Relaxed structures: LaAu

The crystal structure of LaAu was changed from Pnma to CuPt type or CsCl type. The composition was held, and the atoms and the lattice relaxed within each structure's symmetry.

LaAu (Pnma), relaxed in PBEsol (VASP):
{"group": "Pnma", "cell": {"a": 7.479, "b": 4.792, "c": 5.898}, "sites": [["Au", "4c", 0.0404, 0.25, 0.6473], ["La", "4c", 0.1847, 0.25, 0.1431]]}

LaAu (Pnma), relaxed in BEEF-vdW (VASP):
{"group": "Pnma", "cell": {"a": 7.634, "b": 4.987, "c": 6.015}, "sites": [["Au", "4c", 0.0408, 0.25, 0.6591], ["La", "4c", 0.1873, 0.25, 0.1544]]}

LaAu (Pnma), relaxed in optB88-vdW (SIESTA):
{"group": "Pnma", "cell": {"a": 7.546, "b": 4.832, "c": 6.004}, "sites": [["Au", "4c", 0.042, 0.25, 0.6536], ["La", "4c", 0.1852, 0.25, 0.1474]]}

LaAu (R-3m), unstable to distortion according to a learned potential, relaxed in PBEsol (VASP):
{"group": "R-3m", "cell": {"a": 4.139, "c": 11.544}, "sites": [["Au", "3b", 0, 0, 0.5], ["La", "3a", 0, 0, 0]]}

LaAu (R-3m), unstable to distortion according to a learned potential, relaxed in r2SCAN (VASP):
{"group": "R-3m", "cell": {"a": 4.213, "c": 11.655}, "sites": [["Au", "3b", 0, 0, 0.5], ["La", "3a", 0, 0, 0]]}

LaAu (Pm-3m), relaxed in PBEsol (VASP):
{"group": "Pm-3m", "cell": {"a": 3.713}, "sites": [["Au", "1b", 0.5, 0.5, 0.5], ["La", "1a", 0, 0, 0]]}

LaAu (Pm-3m), relaxed in BEEF-vdW (VASP):
{"group": "Pm-3m", "cell": {"a": 3.814}, "sites": [["Au", "1b", 0.5, 0.5, 0.5], ["La", "1a", 0, 0, 0]]}

LaAu (Pm-3m), relaxed in r2SCAN (VASP):
{"group": "Pm-3m", "cell": {"a": 3.77}, "sites": [["Au", "1b", 0.5, 0.5, 0.5], ["La", "1a", 0, 0, 0]]}

LaAu (Pm-3m), relaxed in optB88-vdW (SIESTA):
{"group": "Pm-3m", "cell": {"a": 3.74}, "sites": [["Au", "1b", 0.5, 0.5, 0.5], ["La", "1a", 0, 0, 0]]}
